Relaxed structures: ZnWO4

The amount of Ga in ZnWO4 was varied, by putting it in place of one W atom in cells of 48 and 24 atoms. In each cell the atoms and the lattice relaxed.

Ga substituting for W in ZnWO4 (P2/c), 12.5% Ga, spin-polarized, relaxed in r2SCAN:
{"group": "C2", "cell": {"a": 13.54, "b": 11.463, "c": 9.307, "beta": 133.2}, "sites": [["Ga", "2a", 0, 0.6986, 0], ["O", "4c", 0.0723, 0.8111, 0.4396], ["O", "4c", 0.0737, 0.3141, 0.4453], ["O", "4c", 0.077, 0.8149, 0.9422], ["O", "4c", 0.0773, 0.3133, 0.9492], ["O", "4c", 0.0914, 0.0727, 0.4818], ["O", "4c", 0.093, 0.5723, 0.4835], ["O", "4c", 0.093, 0.0737, 0.9841], ["O", "4c", 0.0955, 0.5692, 0.9861], ["O", "4c", 0.1566, 0.1789, 0.2656], ["O", "4c", 0.1576, 0.1788, 0.7656], ["O", "4c", 0.1578, 0.6784, 0.7645], ["O", "4c", 0.1655, 0.6805, 0.2716], ["O", "4c", 0.1724, 0.9371, 0.2982], ["O", "4c", 0.1728, 0.9378, 0.7983], ["O", "4c", 0.1751, 0.4367, 0.3071], ["O", "4c", 0.1755, 0.4379, 0.8034], ["W", "2a", 0, 0.2175, 0], ["W", "2b", 0, 0.2164, 0.5], ["W", "2b", 0, 0.7153, 0.5], ["W", "4c", 0.249, 0.0347, 0.2491], ["W", "4c", 0.2492, 0.534, 0.2516], ["Zn", "4c", 0.0012, 0.9649, 0.7511], ["Zn", "4c", 0.0014, 0.4638, 0.7521], ["Zn", "4c", 0.2494, 0.7856, 0.9994], ["Zn", "4c", 0.2495, 0.7858, 0.4964]]}

Ga substituting for W in ZnWO4 (P2/c), 12.5% Ga, spin-polarized, relaxed in PBEsol:
{"group": "C2", "cell": {"a": 13.504, "b": 11.416, "c": 9.263, "beta": 133.08}, "sites": [["Ga", "2a", 0, 0.7058, 0], ["O", "4c", 0.073, 0.8113, 0.44], ["O", "4c", 0.0744, 0.3142, 0.4458], ["O", "4c", 0.0788, 0.3128, 0.9494], ["O", "4c", 0.0805, 0.8169, 0.9462], ["O", "4c", 0.091, 0.0718, 0.4803], ["O", "4c", 0.0919, 0.0738, 0.9831], ["O", "4c", 0.0926, 0.5726, 0.4832], ["O", "4c", 0.0942, 0.5696, 0.9838], ["O", "4c", 0.156, 0.1773, 0.766], ["O", "4c", 0.1574, 0.179, 0.2667], ["O", "4c", 0.1589, 0.6787, 0.7658], ["O", "4c", 0.1668, 0.6806, 0.271], ["O", "4c", 0.1719, 0.9374, 0.3003], ["O", "4c", 0.1733, 0.9381, 0.7992], ["O", "4c", 0.1739, 0.4384, 0.8023], ["O", "4c", 0.1741, 0.4356, 0.3065], ["W", "2a", 0, 0.2168, 0], ["W", "2b", 0, 0.2149, 0.5], ["W", "2b", 0, 0.7141, 0.5], ["W", "4c", 0.2472, 0.5358, 0.2501], ["W", "4c", 0.2482, 0.0351, 0.2486], ["Zn", "4c", 0.0008, 0.4629, 0.7516], ["Zn", "4c", 0.0027, 0.9602, 0.753], ["Zn", "4c", 0.248, 0.7863, 0.0012], ["Zn", "4c", 0.2492, 0.786, 0.4943]]}

Ga substituting for W in ZnWO4 (P2/c), 25% Ga, spin-polarized, relaxed in r2SCAN:
24
Lattice="-4.603 0 -5.0233 4.6035 0 -4.9282 4.6033 -5.7207 0.0476" pbc="T T T"
W 2.276 -3.879 -8.704
Zn 0 -1.019 -8.708
O 3.453 -5.016 -7.931
O 3.312 -2.248 -7.741
O 1.289 -3.446 -7.117
O 1.073 -0.714 -6.905
Zn 4.57 -4.712 -6.209
W 2.302 -1.823 -6.196
O -1.071 -0.674 -5.452
O 3.531 -0.714 -5.487
O -1.271 -3.477 -5.291
O 3.315 -3.446 -5.275
O 1.292 -2.248 -4.651
O 1.15 -5.016 -4.461
O 5.937 -2.222 -4.501
O 5.712 -5.001 -4.433
W 2.328 -3.879 -3.688
Zn 0 -1.019 -3.732
O 3.494 -5.001 -2.936
O 3.27 -2.222 -2.867
O 1.271 -3.477 -2.172
O 1.072 -0.674 -2.012
Zn 4.637 -4.712 -1.159
Ga 2.302 -2.009 -1.22

Ga substituting for W in ZnWO4 (P2/c), 25% Ga, spin-polarized, relaxed in PBEsol:
24
Lattice="-4.571 0 -5.0013 4.5939 0 -4.9271 4.5825 -5.7 0.0371" pbc="T T T"
W 2.313 -3.852 -8.722
Zn 0.02 -1.023 -8.687
O 3.472 -4.997 -7.912
O 3.329 -2.242 -7.74
O 1.311 -3.433 -7.114
O 1.088 -0.716 -6.905
Zn 4.53 -4.75 -6.179
W 2.306 -1.846 -6.187
O 3.523 -0.716 -5.469
O -1.051 -0.667 -5.378
O -1.224 -3.483 -5.299
O 3.3 -3.433 -5.26
O 1.282 -2.242 -4.633
O 1.14 -4.997 -4.461
O 5.691 -4.97 -4.46
O 5.941 -2.205 -4.5
W 2.298 -3.852 -3.652
Zn 0.009 -0.987 -3.723
O 3.491 -4.97 -2.912
O 3.241 -2.205 -2.872
O 1.241 -3.483 -2.147
O 1.068 -0.667 -2.069
Zn 4.652 -4.75 -1.193
Ga 2.294 -1.913 -1.223
